Computed properties of Co6Pd2Ni (C2/m)

This crystal was derived from Co6Pt2Ni (C2/m) by replacing Pt by Pd.

PBEsol: plane-wave DFT (VASP), gave the structure
PET-OMat-S: machine-learned potential, relaxed for itself
r2SCAN: meta-GGA DFT (VASP), at the PBEsol geometry

Computing times, on virtual CPUs of a shared AMD EPYC server
Method | k-points | One run
PBEsol (VASP) | 10×10×6 | not given
r2SCAN (VASP) | 10×10×6 | not given
PET-OMat-S | n/a | under 1 s on 1 CPU
PBEsol+DMFT (w2dynamics) | 10×10×6 | 15 min on 16 CPUs
One run is the wall time to compute the 9-atom cell from scratch, at fixed geometry with those k-points, plus any analysis of its bands, orbitals and charges, which differs between methods. DMFT's k-points and times are for primitive cells, which can have fewer atoms, and one run covers its bands and all the iterations of its loop.

The density of states is a broadened average over interpolated bands, and can be 20% or more from the value at the Fermi level itself. The spins were started parallel, and another order may lie lower.

data_Co6Pd2Ni
_symmetry_space_group_name_H-M 'C2/m'
_symmetry_Int_Tables_number 12
_cell_length_a 10.694
_cell_length_b 3.567
_cell_length_c 5.668
_cell_angle_alpha 90
_cell_angle_beta 108.01
_cell_angle_gamma 90
loop_
_atom_site_label
_atom_site_fract_x
_atom_site_fract_y
_atom_site_fract_z
Co1 0.1229 0 0.6777
Co2 0.2257 0 0.3281
Co3 0.3273 0 0.002
Ni1 0 0 0
Pd1 0.5567 0 0.3268

Property | PBEsol | PET-OMat-S | r2SCAN
Formation energy (eV/atom) | 0.051 | 0.039 | n/a
Spin moment per atom (μB) | 1.27 | n/a | 1.39
Volume per atom (Å³) | 11.42 | 11.94 | n/a
Bulk modulus (GPa) | n/a | 163 | n/a
Density of states within 0.4 eV of E_F (states/eV per atom) | 1.08 | n/a | 0.84

It has no band gap in PBEsol, and the states at the Fermi level are mainly Co d. Dynamical mean-field theory (PBEsol+DMFT in w2dynamics; U = 7.3 eV and J = 0.88 eV on Co d; U = 8.5 eV and J = 0.93 eV on Ni d; U = 5.1 eV and J = 0.7 eV on Pd d) describes the paramagnet at 600 K. Such results depend on U and J. The paramagnet is a metal whose quasiparticles are damped, so its mass enhancement is rough. It has a mass enhancement of 2.7 and unscreened d moments of up to 1.1 μB.

At 0 K, PET-OMat-S finds no imaginary vibration in a supercell of 72 atoms. In PBEsol it is unstable against its elements.